Relaxed structures: Hg2Zn4S3Se3

In Hg2Zn4S3Se3, every Zn atom was replaced by Be, Mg or Cd. Each began in the structure of Hg2Zn4S3Se3, and the atoms and the lattice relaxed within its symmetry.

Hg2Zn4S3Se3 (P3m1), relaxed in PBEsol (VASP):
{"group": "P3m1", "cell": {"a": 4.004, "c": 19.723}, "sites": [["Hg", "1a", 0, 0, 0.3349], ["Hg", "1b", "1/3", "2/3", 0.9934], ["S", "1a", 0, 0, 0.7919], ["S", "1c", "2/3", "1/3", 0.2839], ["S", "1c", "2/3", "1/3", 0.9425], ["Se", "1a", 0, 0, 0.4679], ["Se", "1b", "1/3", "2/3", 0.1264], ["Se", "1b", "1/3", "2/3", 0.6328], ["Zn", "1a", 0, 0, 0.6746], ["Zn", "1b", "1/3", "2/3", 0.5091], ["Zn", "1c", "2/3", "1/3", 0.1671], ["Zn", "1c", "2/3", "1/3", 0.8255]]}

Hg2Be4S3Se3 (P3m1), relaxed in PBEsol (VASP):
{"group": "P3m1", "cell": {"a": 3.736, "c": 18.838}, "sites": [["Be", "1a", 0, 0, 0.6751], ["Be", "1b", "1/3", "2/3", 0.5179], ["Be", "1c", "2/3", "1/3", 0.1674], ["Be", "1c", "2/3", "1/3", 0.818], ["Hg", "1a", 0, 0, 0.344], ["Hg", "1b", "1/3", "2/3", 0.9942], ["S", "1a", 0, 0, 0.7847], ["S", "1c", "2/3", "1/3", 0.2761], ["S", "1c", "2/3", "1/3", 0.9265], ["Se", "1a", 0, 0, 0.4803], ["Se", "1b", "1/3", "2/3", 0.1304], ["Se", "1b", "1/3", "2/3", 0.6353]]}

Hg2Mg4S3Se3 (P3m1), relaxed in PBEsol (VASP):
{"group": "P3m1", "cell": {"a": 4.167, "c": 20.144}, "sites": [["Hg", "1a", 0, 0, 0.3298], ["Hg", "1b", "1/3", "2/3", 0.9933], ["Mg", "1a", 0, 0, 0.6743], ["Mg", "1b", "1/3", "2/3", 0.5035], ["Mg", "1c", "2/3", "1/3", 0.1663], ["Mg", "1c", "2/3", "1/3", 0.8301], ["S", "1a", 0, 0, 0.7958], ["S", "1c", "2/3", "1/3", 0.2878], ["S", "1c", "2/3", "1/3", 0.9514], ["Se", "1a", 0, 0, 0.4615], ["Se", "1b", "1/3", "2/3", 0.125], ["Se", "1b", "1/3", "2/3", 0.6311]]}

Hg2Mg4S3Se3 (P3m1), relaxed in r2SCAN (VASP):
{"group": "P3m1", "cell": {"a": 4.177, "c": 20.243}, "sites": [["Hg", "1a", 0, 0, 0.3308], ["Hg", "1b", "1/3", "2/3", 0.9938], ["Mg", "1a", 0, 0, 0.6738], ["Mg", "1b", "1/3", "2/3", 0.5041], ["Mg", "1c", "2/3", "1/3", 0.1664], ["Mg", "1c", "2/3", "1/3", 0.8295], ["S", "1a", 0, 0, 0.7947], ["S", "1c", "2/3", "1/3", 0.2872], ["S", "1c", "2/3", "1/3", 0.9501], ["Se", "1a", 0, 0, 0.4628], ["Se", "1b", "1/3", "2/3", 0.1257], ["Se", "1b", "1/3", "2/3", 0.6311]]}

Hg2Cd4S3Se3 (P3m1), relaxed in HSE06 (VASP):
{"group": "P3m1", "cell": {"a": 4.265, "c": 20.886}, "sites": [["Cd", "1a", 0, 0, 0.6743], ["Cd", "1b", "1/3", "2/3", 0.5015], ["Cd", "1c", "2/3", "1/3", 0.1675], ["Cd", "1c", "2/3", "1/3", 0.8336], ["Hg", "1a", 0, 0, 0.3284], ["Hg", "1b", "1/3", "2/3", 0.9946], ["S", "1a", 0, 0, 0.7964], ["S", "1c", "2/3", "1/3", 0.2898], ["S", "1c", "2/3", "1/3", 0.9561], ["Se", "1a", 0, 0, 0.4564], ["Se", "1b", "1/3", "2/3", 0.1226], ["Se", "1b", "1/3", "2/3", 0.6288]]}

Hg2Cd4S3Se3 (P3m1), relaxed in PBEsol (VASP):
{"group": "P3m1", "cell": {"a": 4.229, "c": 20.709}, "sites": [["Cd", "1a", 0, 0, 0.6749], ["Cd", "1b", "1/3", "2/3", 0.502], ["Cd", "1c", "2/3", "1/3", 0.1676], ["Cd", "1c", "2/3", "1/3", 0.8334], ["Hg", "1a", 0, 0, 0.328], ["Hg", "1b", "1/3", "2/3", 0.9938], ["S", "1a", 0, 0, 0.7968], ["S", "1c", "2/3", "1/3", 0.2897], ["S", "1c", "2/3", "1/3", 0.9558], ["Se", "1a", 0, 0, 0.4564], ["Se", "1b", "1/3", "2/3", 0.1224], ["Se", "1b", "1/3", "2/3", 0.6292]]}

Hg2Cd4S3Se3 (P3m1), relaxed in r2SCAN (VASP):
{"group": "P3m1", "cell": {"a": 4.265, "c": 20.859}, "sites": [["Cd", "1a", 0, 0, 0.6744], ["Cd", "1b", "1/3", "2/3", 0.5017], ["Cd", "1c", "2/3", "1/3", 0.1674], ["Cd", "1c", "2/3", "1/3", 0.8333], ["Hg", "1a", 0, 0, 0.3283], ["Hg", "1b", "1/3", "2/3", 0.9943], ["S", "1a", 0, 0, 0.7966], ["S", "1c", "2/3", "1/3", 0.2896], ["S", "1c", "2/3", "1/3", 0.9557], ["Se", "1a", 0, 0, 0.4567], ["Se", "1b", "1/3", "2/3", 0.1227], ["Se", "1b", "1/3", "2/3", 0.6291]]}

Hg2Cd4S3Se3 (P3m1), held on the lattice of Hg2Zn4S3Se3, relaxed in HSE06 (VASP):
{"group": "P3m1", "cell": {"a": 4.047, "c": 19.891}, "sites": [["Cd", "1a", 0, 0, 0.6756], ["Cd", "1b", "1/3", "2/3", 0.5023], ["Cd", "1c", "2/3", "1/3", 0.168], ["Cd", "1c", "2/3", "1/3", 0.8332], ["Hg", "1a", 0, 0, 0.3277], ["Hg", "1b", "1/3", "2/3", 0.9936], ["S", "1a", 0, 0, 0.7976], ["S", "1c", "2/3", "1/3", 0.29], ["S", "1c", "2/3", "1/3", 0.9559], ["Se", "1a", 0, 0, 0.4557], ["Se", "1b", "1/3", "2/3", 0.1216], ["Se", "1b", "1/3", "2/3", 0.6289]]}

Hg2Cd4S3Se3 (P3m1), held on the lattice of Hg2Zn4S3Se3, relaxed in PBEsol (VASP):
{"group": "P3m1", "cell": {"a": 4.004, "c": 19.723}, "sites": [["Cd", "1a", 0, 0, 0.6764], ["Cd", "1b", "1/3", "2/3", 0.5028], ["Cd", "1c", "2/3", "1/3", 0.1681], ["Cd", "1c", "2/3", "1/3", 0.8329], ["Hg", "1a", 0, 0, 0.3276], ["Hg", "1b", "1/3", "2/3", 0.993], ["S", "1a", 0, 0, 0.7981], ["S", "1c", "2/3", "1/3", 0.2897], ["S", "1c", "2/3", "1/3", 0.9553], ["Se", "1a", 0, 0, 0.4556], ["Se", "1b", "1/3", "2/3", 0.1212], ["Se", "1b", "1/3", "2/3", 0.6292]]}

Hg2Cd4S3Se3 (P3m1), held on the lattice of Hg2Zn4S3Se3, relaxed in r2SCAN (VASP):
{"group": "P3m1", "cell": {"a": 4.026, "c": 19.866}, "sites": [["Cd", "1a", 0, 0, 0.6762], ["Cd", "1b", "1/3", "2/3", 0.5027], ["Cd", "1c", "2/3", "1/3", 0.1681], ["Cd", "1c", "2/3", "1/3", 0.8331], ["Hg", "1a", 0, 0, 0.3278], ["Hg", "1b", "1/3", "2/3", 0.9935], ["S", "1a", 0, 0, 0.7978], ["S", "1c", "2/3", "1/3", 0.2896], ["S", "1c", "2/3", "1/3", 0.9553], ["Se", "1a", 0, 0, 0.4556], ["Se", "1b", "1/3", "2/3", 0.1213], ["Se", "1b", "1/3", "2/3", 0.6289]]}
